Relaxed structures: Cu2Ge

One point defect at a time was put into Cu2Ge: Cu vacancy (12-fold site); Cu-on-Ge antisite; Ge interstitial. The perfect cell has 24 atoms. Its lattice was held, and the atoms relaxed.

Cu2Ge (P4/nmm), relaxed in r2SCAN+D3(BJ)-ATM:
{"group": "P4/nmm", "origin": 2, "cell": {"a": 3.677, "c": 5.937}, "sites": [["Cu", "2a", 0.25, 0.75, 0], ["Cu", "2c", 0.25, 0.25, 0.2972], ["Ge", "2c", 0.25, 0.25, 0.7024]]}

A neutral Cu vacancy (12-fold site) in Cu2Ge (P4/nmm), 24-atom cell, relaxed in r2SCAN:
{"group": "I-4m2", "cell": {"a": 7.395, "c": 11.906}, "sites": [["Cu", "2a", 0, 0, 0], ["Cu", "4f", 0, 0.5, 0.0033], ["Cu", "8g", 0.2463, 0.2463, 0], ["Cu", "8i", 0, 0.2416, 0.3554], ["Cu", "8i", 0, 0.2612, 0.8475], ["Ge", "8i", 0, 0.2412, 0.6416], ["Ge", "8i", 0, 0.2492, 0.1504]]}

A neutral Cu vacancy (12-fold site) in Cu2Ge (P4/nmm), 24-atom cell, relaxed in PBEsol:
{"group": "I-4m2", "cell": {"a": 7.341, "c": 11.892}, "sites": [["Cu", "2a", 0, 0, 0], ["Cu", "4f", 0, 0.5, 0.0029], ["Cu", "8g", 0.2457, 0.2457, 0], ["Cu", "8i", 0, 0.2424, 0.3571], ["Cu", "8i", 0, 0.2614, 0.8481], ["Ge", "8i", 0, 0.2399, 0.6428], ["Ge", "8i", 0, 0.2489, 0.1528]]}

A neutral Cu vacancy (12-fold site) in Cu2Ge (P4/nmm), 24-atom cell, relaxed in r2SCAN+D3(BJ)-ATM:
{"group": "I-4m2", "cell": {"a": 7.355, "c": 11.875}, "sites": [["Cu", "2b", 0, 0, 0.5], ["Cu", "4f", 0, 0.5, 0.5031], ["Cu", "8g", 0.2462, 0.2462, 0.5], ["Cu", "8i", 0, 0.2418, 0.8554], ["Cu", "8i", 0, 0.2613, 0.3471], ["Ge", "8i", 0, 0.2406, 0.1416], ["Ge", "8i", 0, 0.2493, 0.6509]]}

A neutral Cu-on-Ge antisite in Cu2Ge (P4/nmm), 24-atom cell, relaxed in r2SCAN:
{"group": "I4mm", "cell": {"a": 7.395, "c": 11.906}, "sites": [["Cu", "2a", 0, 0, 0.1472], ["Cu", "2a", 0, 0, 0.3557], ["Cu", "2a", 0, 0, 0.6491], ["Cu", "4b", 0, 0.5, 0.1475], ["Cu", "8c", 0.2423, 0.2423, 0.3515], ["Cu", "8d", 0, 0.2494, 0.5028], ["Cu", "8d", 0, 0.2498, 0.9966], ["Ge", "2a", 0, 0, 0.8499], ["Ge", "4b", 0, 0.5, 0.351], ["Ge", "8c", 0.2457, 0.2457, 0.1494]]}

A neutral Cu-on-Ge antisite in Cu2Ge (P4/nmm), 24-atom cell, relaxed in PBEsol:
{"group": "I4mm", "cell": {"a": 7.341, "c": 11.892}, "sites": [["Cu", "2a", 0, 0, 0.1477], ["Cu", "2a", 0, 0, 0.3547], ["Cu", "2a", 0, 0, 0.6478], ["Cu", "4b", 0, 0.5, 0.1462], ["Cu", "8c", 0.242, 0.242, 0.3524], ["Cu", "8d", 0, 0.2493, 0.9967], ["Cu", "8d", 0, 0.2495, 0.5026], ["Ge", "2a", 0, 0, 0.8476], ["Ge", "4b", 0, 0.5, 0.3489], ["Ge", "8c", 0.2463, 0.2463, 0.1512]]}

A neutral Cu-on-Ge antisite in Cu2Ge (P4/nmm), 24-atom cell, relaxed in r2SCAN+D3(BJ)-ATM:
{"group": "I4mm", "cell": {"a": 7.355, "c": 11.875}, "sites": [["Cu", "2a", 0, 0, 0.1478], ["Cu", "2a", 0, 0, 0.3552], ["Cu", "2a", 0, 0, 0.6493], ["Cu", "4b", 0, 0.5, 0.1477], ["Cu", "8c", 0.2424, 0.2424, 0.3513], ["Cu", "8d", 0, 0.2494, 0.5027], ["Cu", "8d", 0, 0.2497, 0.9967], ["Ge", "2a", 0, 0, 0.8496], ["Ge", "4b", 0, 0.5, 0.3508], ["Ge", "8c", 0.2459, 0.2459, 0.1497]]}

A neutral Ge interstitial in Cu2Ge (P4/nmm), 24-atom cell, relaxed in r2SCAN:
25
Lattice="0 7.3946 0 -7.3946 0 0 3.6973 3.6973 5.9528" pbc="T T T"
Cu -5.546 1.793 0.053
Ge -5.546 7.155 1.623
Ge -3.513 1.825 1.694
Ge -0.184 1.825 1.694
Cu -1.849 3.651 1.691
Cu -5.546 3.808 1.706
Ge -3.576 5.414 1.728
Ge -0.121 5.414 1.728
Cu -1.849 7.272 1.73
Cu -5.546 9.161 2.922
Ge -1.849 3.677 4.128
Ge 1.849 3.78 4.155
Cu -3.646 5.486 4.155
Cu -0.051 5.486 4.155
Ge -1.849 7.258 4.15
Cu -3.514 9.163 4.153
Cu -0.183 9.163 4.153
Ge 1.849 7.199 4.253
Cu 1.849 9.2 5.785
Cu 1.849 5.437 5.902
Cu -3.681 7.326 5.911
Cu -0.017 7.326 5.911
Cu -1.849 9.13 5.878
Cu -3.718 11.017 5.894
Cu 0.02 11.017 5.894

A neutral Ge interstitial in Cu2Ge (P4/nmm), 24-atom cell, relaxed in PBEsol:
25
Lattice="0 7.3414 0 -7.3414 0 0 3.6707 3.6707 5.9461" pbc="T T T"
Cu -5.506 1.785 0.061
Ge -5.506 7.1 1.613
Ge -3.474 1.809 1.71
Ge -0.196 1.809 1.71
Cu -1.835 3.625 1.667
Cu -5.506 3.786 1.698
Cu -1.835 7.211 1.707
Ge -3.543 5.37 1.756
Ge -0.127 5.37 1.756
Cu -5.506 9.094 2.911
Ge -1.835 3.654 4.098
Ge 1.835 3.765 4.13
Ge -1.835 7.208 4.116
Cu -3.617 5.451 4.169
Cu -0.053 5.451 4.169
Ge 1.835 7.142 4.244
Cu -3.497 9.097 4.155
Cu -0.174 9.097 4.155
Cu 1.835 9.134 5.774
Cu 1.835 5.395 5.896
Cu -3.649 7.277 5.908
Cu -0.022 7.277 5.908
Cu -1.835 9.067 5.866
Cu -3.689 10.935 5.885
Cu 0.018 10.935 5.885

A neutral Ge interstitial in Cu2Ge (P4/nmm), 24-atom cell, relaxed in r2SCAN+D3(BJ)-ATM:
25
Lattice="0 7.3545 0 -7.3545 0 0 3.6773 3.6773 5.9373" pbc="T T T"
Cu -5.516 1.783 0.054
Ge -5.516 7.114 1.623
Ge -3.493 1.815 1.692
Ge -0.184 1.815 1.692
Cu -1.839 3.632 1.69
Cu -5.516 3.787 1.703
Ge -3.557 5.386 1.726
Ge -0.121 5.386 1.726
Cu -1.839 7.233 1.727
Cu -5.516 9.111 2.915
Ge -1.839 3.659 4.114
Ge 1.839 3.762 4.141
Cu -3.626 5.455 4.142
Cu -0.051 5.455 4.142
Ge -1.839 7.217 4.136
Cu -3.493 9.113 4.139
Cu -0.185 9.113 4.139
Ge 1.839 7.156 4.238
Cu 1.839 9.149 5.768
Cu 1.839 5.409 5.888
Cu -3.662 7.287 5.895
Cu -0.016 7.287 5.895
Cu -1.839 9.083 5.864
Cu -3.697 10.957 5.879
Cu 0.019 10.957 5.879
